Crystal record: Gd3Ni8Al (P63/mmc)

The starting structure is that of Tb3Ni8Al (P63/mmc), with Tb replaced by Gd.

VASP relaxed the atoms and the lattice in PBE+U, with PBE PAW potentials (Al, Ni_pv, Gd), a 520 eV cutoff, Gaussian smearing of 0.1 eV, U = 6 eV on Gd f and 6×6×2 k-points along the computed cell's own vectors. The spins are collinear and spin–orbit coupling is left out, so no moment has an orbital part. An atom's moment is the part within a sphere round it, so the atoms' moments needn't add up to the cell's.

Computing times, on virtual CPUs of a shared server
Method | k-points | Work | Runs | Total CPU time
PBE+U (VASP) | 6×6×2 | 1 cell of 24 atoms, relaxed | 4 | 45 h
A total includes any relaxation, mostly from another method's geometry, and further runs for band edges, spin states, other properties or references, whose cells and meshes can differ.

The PBE+U formation energy is against the pure elements, each relaxed by the same method, and has no fitted corrections. In a test on known compounds, such values lay typically 0.05 eV per atom from measured enthalpies, and over 0.18 in one case of ten. It doesn't show whether the crystal is stable against other compounds.

Property | Method and value
Net spin moment of the 24-atom cell | PBE+U gives 42.24 μB
Formation energy | PBE+U gives −0.390 eV/atom
Volume | PBE+U gives 15.07 Å³ per atom

In PBE+U the state given has antiparallel spins that don't cancel, and no gap or one of under 0.1 eV. Its spins started with sizes of 1.5 μB on Ni and 7 μB on Gd. The crystal was first relaxed from a start with the spin of Gd opposed to those of the 3d metals, and one other pattern of signs was then tried at that geometry. That ended with much the same moments as the first. An order that wasn't tried may lie lower. The relaxation kept the symmetry of the atoms and their starting spins. Any distortions of under 0.02 Å were then averaged out.

The crystal is hexagonal (P63/mmc). Its 24-atom cell in POSCAR format:
Gd3Ni8Al
1.0
5.0927 0 0
-2.5464 4.4104 0
0 0 16.1048
Al Ni Gd
2 16 6
Direct
0 0 0
0 0 0.5
0.8315 0.663 0.8739
0.337 0.1685 0.8739
0.8315 0.1685 0.8739
0.1685 0.337 0.1261
0.663 0.8315 0.1261
0.1685 0.8315 0.1261
0.1685 0.337 0.3739
0.663 0.8315 0.3739
0.1685 0.8315 0.3739
0.8315 0.663 0.6261
0.337 0.1685 0.6261
0.8315 0.1685 0.6261
0.6667 0.3333 0.75
0.3333 0.6667 0.25
0 0 0.75
0 0 0.25
0.6667 0.3333 0.4546
0.3333 0.6667 0.5454
0.3333 0.6667 0.9546
0.6667 0.3333 0.0454
0.6667 0.3333 0.25
0.3333 0.6667 0.75

Spin moments in μB, in the same order of atoms:
PBE+U: 0.00 0.00 −0.10 −0.10 −0.10 −0.10 −0.10 −0.10 −0.10 −0.10 −0.10 −0.10 −0.10 −0.10 −0.11 −0.11 −0.16 −0.16 6.95 6.95 6.95 6.95 6.94 6.94